Relaxed structures: N2H3I3

In N2H3I3, one N atom in 8 (4-fold site) was replaced by C, P or Ge. All runs used one cell of 32 atoms, in which the atoms and the lattice relaxed.

N2H3I3 (P21/m), relaxed in r2SCAN+D3(BJ):
{"group": "P2_1/m", "cell": {"a": 6.227, "b": 7.534, "c": 7.08, "beta": 98.07}, "sites": [["H", "2e", 0.3917, 0.75, 0.3], ["H", "4f", 0.4334, 0.1403, 0.811], ["I", "2a", 0, 0, 0], ["I", "2e", 0.1839, 0.25, 0.4429], ["I", "2e", 0.3645, 0.75, 0.7391], ["N", "2e", 0.0465, 0.75, 0.8212], ["N", "2e", 0.4545, 0.25, 0.7323]]}

N2H3I3 (P21/m), relaxed in rVV10:
{"group": "P2_1/m", "cell": {"a": 6.285, "b": 7.581, "c": 7.046, "beta": 97.42}, "sites": [["H", "2e", 0.3959, 0.75, 0.2828], ["H", "4f", 0.4283, 0.1399, 0.8309], ["I", "2a", 0, 0, 0], ["I", "2e", 0.1781, 0.25, 0.4559], ["I", "2e", 0.372, 0.75, 0.7266], ["N", "2e", 0.0492, 0.75, 0.8137], ["N", "2e", 0.4502, 0.25, 0.7511]]}

Ge substituting for N (4-fold site) in N2H3I3 (P21/m), 1 in 8, spin-polarized, relaxed in r2SCAN+D3(BJ):
32
Lattice="5.5914 0 7.2693 -6.5679 7.8578 -0.1145 -6.5679 -7.8578 -0.1145" pbc="T T T"
I -6.533 -3.773 0.012
I -6.533 -0.156 0.012
H -10.364 -1.143 0.941
H -3.797 5.072 1.056
H -2.43 -2.787 1.317
H -2.43 -1.142 1.317
N -7.124 -5.395 1.428
N -7.124 1.466 1.428
N -3.853 5.893 1.645
I -9.153 1.714 1.821
N -2.643 -1.964 1.872
I -2.586 2.215 1.935
H -3.634 -1.964 2.09
H -4.757 5.893 2.103
I -5.901 -5.589 3.169
I -5.901 1.66 3.169
I -8.429 -1.964 3.483
I -1.288 -1.964 3.982
H -3.419 -5.92 4.933
H -3.419 1.991 4.933
I -4.52 -1.964 5.083
N -4.397 1.945 5.198
N 2.171 1.984 5.312
I 1.78 -1.964 5.486
Ge -7.014 -1.964 5.582
H -4.64 2.803 5.683
H 1.928 1.126 5.797
H -4.522 1.167 5.836
N -0.29 -1.964 5.925
H 2.045 2.762 5.951
I -0.966 -7.74 7.073
I -0.966 3.811 7.073

Ge substituting for N (4-fold site) in N2H3I3 (P21/m), 1 in 8, spin-polarized, relaxed in rVV10:
32
Lattice="5.6074 0 7.2187 -6.5598 7.832 -0.1344 -6.5598 -7.832 -0.1344" pbc="T T T"
I -6.504 -3.792 -0.034
I -6.504 -0.124 -0.034
H -10.391 -1.128 0.774
H -3.832 5.044 0.908
H -2.442 -2.789 1.145
H -2.442 -1.127 1.145
N -7.112 -5.483 1.402
N -7.112 1.567 1.402
N -3.873 5.874 1.503
N -2.646 -1.958 1.709
I -9.194 1.741 1.874
H -3.64 -1.958 1.96
I -2.634 2.175 2.009
H -4.77 5.874 1.997
I -5.877 1.711 3.193
I -8.384 -1.958 3.277
I 0.683 2.205 3.327
I -1.229 -1.958 3.824
I -4.429 -1.958 4.93
H -3.369 -5.848 5.038
H -3.369 1.932 5.038
I 1.886 -1.958 5.319
N -4.364 1.946 5.282
N 2.196 1.97 5.416
Ge -6.976 -1.958 5.453
N -0.23 -1.958 5.808
H -4.574 2.833 5.751
H 1.986 1.083 5.885
H -4.552 1.181 5.936
H 2.008 2.735 6.071
I -0.974 -7.665 7.013
I -0.974 3.749 7.013
